Computed properties of Pb2HfTiO6 (Imm2)

This crystal was modelled from Pb2ZrTiO6 (Imm2; itself made from PbZrO3 by substitution) by replacing Zr by Hf.

Method
VASP relaxed the cell in PBEsol, with PBE PAW potentials (O, Ti_sv, Hf_pv, Pb_d), a 520 eV cutoff, Gaussian smearing of 0.02 eV. That geometry also served for the hybrid HSE06 (VASP) and local-orbital PBEsol+U (SIESTA; U = 3.5 eV on Ti 3d).

Computing times, on virtual CPUs of a shared server
Method | k-points | One run
PBEsol (VASP) | 6×6×6 | not given
PBEsol+U (SIESTA) | 6×6×6 | 2 min on 4 CPUs
rSCAN (VASP) | 6×6×6 | not given
HSE06 (VASP) | 3×3×3 | not given
One run is the wall time to compute the 10-atom cell from scratch, at fixed geometry with those k-points, plus any analysis of its bands, orbitals and charges, which differs between methods.

The HSE06 k-mesh misses a band edge, which was reached by a step of 0.43 eV along the PBEsol bands. Spin-orbit coupling is left out of the properties listed below, though the crystal holds Pb.

Structure
The crystal is orthorhombic, Imm2 (No. 44), with a = 5.694 Å, b = 8.003 Å, c = 5.755 Å. Its sites are O 4c (0.249, 0, 0.205), 4d (0, 0.256, 0.452), 4c (0.267, 0, 0.714); Ti 2b (0, 1/2, 0.493); Hf 2a (0, 0, 0.489); Pb 4d (0, 0.257, 0.030). Hf has 6 O at 2.00 to 2.16 Å; Ti has 6 O at 1.88 to 2.09 Å; Pb has 5 O at 2.43 to 2.69 Å.

Stability
At 0 K, the machine-learned potential MACE-MPA-0 finds no imaginary vibration in a supercell of 80 atoms.

Properties
Band gap (eV): PBEsol gives 2.31, HSE06 gives 3.85, PBEsol+U gives 2.60
Formation energy (eV/atom): PBEsol gives −2.530
Volume per atom (Å³): PBEsol gives 13.11
Harmonic-mean electron mass (m_e): PBEsol gives 0.849, PBEsol+U gives 0.304
Harmonic-mean hole mass (m_e): PBEsol gives 0.49, PBEsol+U gives 0.50

In PBEsol the gap is indirect; the valence edge is mainly O p and Pb s; the conduction edge is mainly Ti d.